Monoclinic Zn5S2Se2Te from first principles

Zn5S2Se2Te was modelled from Cd5S2Se2Te (C2/m; itself made from CdSe by substitution) by replacing Cd by Pb, then replacing Pb by Zn.

How was it computed?
We optimised the atoms and lattice with plane-wave r2SCAN in our DFT code, keeping the symmetry. For comparison we relaxed it with PBEsol (our DFT code).

Computing times, on virtual CPUs of a shared Intel Xeon server
Method | k-points | One run
r2SCAN (our DFT code) | 9×9×9 | 4.4 min on 2 CPUs
r2SCAN (VASP) | 9×9×9 | not given
PBEsol (our DFT code) | 9×9×9 | 2.8 min on 2 CPUs
HSE06 (our DFT code) | 9×9×9 | 2.2 min on 16 CPUs
One run is the wall time to compute the 10-atom cell from scratch, at fixed geometry with those k-points, plus any analysis of its bands, orbitals and charges, which differs between methods.

A machine-learned potential finds that this structure, once disturbed, distorts and gains at least 111 meV per atom. The formation energy's elemental references include the S8 molecule. The density of states is a broadened average over interpolated bands, and can be 20% or more from the value at the Fermi level itself.

What does the calculation predict?
Formation energy (eV/atom): r2SCAN gives −0.523, PBEsol gives −0.410
Volume per atom (Å³): r2SCAN gives 19.48, PBEsol gives 18.51
Density of states at E_F (states/eV per atom): r2SCAN gives 0.09, PBEsol gives 0.13
Highest phonon at Γ (cm⁻¹): PBEsol gives 262

It has no band gap in r2SCAN, and the states at the Fermi level are mainly Te p and Zn s. It has none in HSE06 either. The machine-learned potential PET-MAD-S 1.6 has no result, as it relaxes the crystal to another structure.

What is known of its stability?
At 0 K, PBEsol finds it unstable, with imaginary vibration at the zone centre (down to 48i cm⁻¹).

Where are the atoms?
The crystal is monoclinic, C2/m (No. 12), with a = 12.634 Å, b = 3.736 Å, c = 9.439 Å, β = 119.0°. Its sites are S 4i (0.8864, 0, 0.095); Se 4i (0.6793, 0, 0.270); Zn 4i (0.0818, 0, 0.347), 4i (0.3011, 0, 0.175), 2b (0, 1/2, 0); Te 2d (0, 1/2, 1/2).